Relaxed structures: Sr3NbTi2O9

One point defect at a time was put into Sr3NbTi2O9: O vacancy (site 2 of 4); O vacancy (site 4 of 4). The perfect cell has 30 atoms. Its lattice was held, and the atoms relaxed.

Sr3NbTi2O9 (Cmmm), relaxed in r2SCAN (VASP):
{"group": "Cmmm", "cell": {"a": 5.592, "b": 16.786, "c": 3.965}, "sites": [["Nb", "2d", 0, 0, 0.5], ["O", "2a", 0, 0, 0], ["O", "4f", 0.25, 0.25, 0.5], ["O", "4i", 0, 0.3329, 0], ["O", "8q", 0.2481, 0.4165, 0.5], ["Sr", "2b", 0, 0.5, 0], ["Sr", "4i", 0, 0.1723, 0], ["Ti", "4j", 0, 0.3319, 0.5]]}

Sr3NbTi2O9 (Cmmm), relaxed in PBEsol (Quantum ESPRESSO):
{"group": "Cmmm", "cell": {"a": 5.563, "b": 16.698, "c": 3.946}, "sites": [["Nb", "2d", 0, 0, 0.5], ["O", "2a", 0, 0, 0], ["O", "4f", 0.25, 0.25, 0.5], ["O", "4i", 0, 0.3327, 0], ["O", "8q", 0.2476, 0.4164, 0.5], ["Sr", "2b", 0, 0.5, 0], ["Sr", "4i", 0, 0.1727, 0], ["Ti", "4j", 0, 0.3318, 0.5]]}

A neutral O vacancy (site 2 of 4) in Sr3NbTi2O9 (Cmmm), 30-atom cell, relaxed in r2SCAN (VASP):
29
Lattice="5.5923 0 3.9655 -5.5923 0 3.9655 2.7962 -8.3929 0" pbc="T T T"
O 4.197 -6.983 1.846
O 1.417 -4.175 1.874
O 1.421 -1.413 1.913
O 1.376 -6.992 1.967
Ti -0.004 -5.583 1.994
Ti 2.799 -2.836 1.992
Nb -0.003 -0.019 1.98
O -1.419 -4.179 2.066
O -1.406 -1.425 2.159
Sr 0.002 -8.367 3.965
Sr 5.587 -8.367 3.965
O 2.933 -8.293 3.965
Sr -2.806 -5.579 3.965
Sr 2.796 -5.558 3.965
O 5.471 -5.611 3.965
O 0.123 -5.513 3.965
Sr 0.026 -2.877 3.965
Sr 5.57 -2.885 3.965
O 2.831 -2.713 3.965
O 5.451 -0.114 3.965
O -1.406 -1.425 5.772
Ti -0.004 -5.583 5.937
O -1.419 -4.179 5.865
Ti 2.799 -2.836 5.939
O 1.376 -6.992 5.964
O 1.421 -1.413 6.018
Nb -0.003 -0.019 5.951
O 4.197 -6.983 6.085
O 1.417 -4.175 6.057

A neutral O vacancy (site 2 of 4) in Sr3NbTi2O9 (Cmmm), 30-atom cell, relaxed in PBEsol (Quantum ESPRESSO):
29
Lattice="5.5629 0 3.946 -5.5629 0 3.946 2.7814 -8.3492 0" pbc="T T T"
O 4.17 -6.942 1.796
O 1.411 -4.147 1.834
O 1.356 -6.96 1.925
O 1.428 -1.41 1.93
Ti -0.007 -5.547 1.987
Ti 2.79 -2.809 2.005
Nb -0.005 -0.018 1.969
O -1.409 -4.153 2.095
O -1.407 -1.433 2.197
Sr 0.007 -8.285 3.946
Sr 5.552 -8.278 3.946
O 2.921 -8.203 3.946
O 5.393 -5.579 3.946
Sr -2.794 -5.548 3.946
O 0.169 -5.481 3.946
Sr 2.778 -5.534 3.946
Sr 0.03 -2.873 3.946
Sr 5.548 -2.886 3.946
O 2.838 -2.759 3.946
O 5.405 -0.183 3.946
O -1.407 -1.433 5.695
O -1.409 -4.153 5.797
Ti -0.007 -5.547 5.905
Ti 2.79 -2.809 5.887
Nb -0.005 -0.018 5.923
O 1.356 -6.96 5.967
O 1.428 -1.41 5.962
O 4.17 -6.942 6.096
O 1.411 -4.147 6.058

A neutral O vacancy (site 4 of 4) in Sr3NbTi2O9 (Cmmm), 30-atom cell, relaxed in r2SCAN (VASP):
{"group": "C2/m", "cell": {"a": 11.185, "b": 7.931, "c": 8.846, "beta": 108.43}, "sites": [["Nb", "4g", 0, 0.2375, 0], ["O", "2b", 0, 0.5, 0], ["O", "4f", 0.25, 0.25, 0.5], ["O", "4h", 0, 0.2377, 0.5], ["O", "4i", 0.1556, 0.5, 0.6622], ["O", "4i", 0.179, 0, 0.6742], ["O", "8j", 0.0833, 0.2384, 0.8343], ["O", "8j", 0.1664, 0.2332, 0.1652], ["Sr", "4i", 0.0852, 0.5, 0.3427], ["Sr", "4i", 0.0879, 0, 0.3465], ["Sr", "4i", 0.2441, 0.5, 0.0002], ["Ti", "8j", 0.1658, 0.2491, 0.6636]]}

A neutral O vacancy (site 4 of 4) in Sr3NbTi2O9 (Cmmm), 30-atom cell, relaxed in PBEsol (Quantum ESPRESSO):
{"group": "C2/m", "cell": {"a": 11.126, "b": 7.892, "c": 8.8, "beta": 108.42}, "sites": [["Nb", "4g", 0, 0.2383, 0], ["O", "2b", 0, 0.5, 0], ["O", "4f", 0.25, 0.25, 0.5], ["O", "4h", 0, 0.235, 0.5], ["O", "4i", 0.1538, 0.5, 0.6606], ["O", "4i", 0.181, 0, 0.6756], ["O", "8j", 0.0833, 0.2378, 0.8338], ["O", "8j", 0.1669, 0.2312, 0.1652], ["Sr", "4i", 0.0858, 0.5, 0.3446], ["Sr", "4i", 0.0881, 0, 0.3466], ["Sr", "4i", 0.245, 0.5, 0.0004], ["Ti", "8j", 0.1657, 0.2489, 0.6637]]}
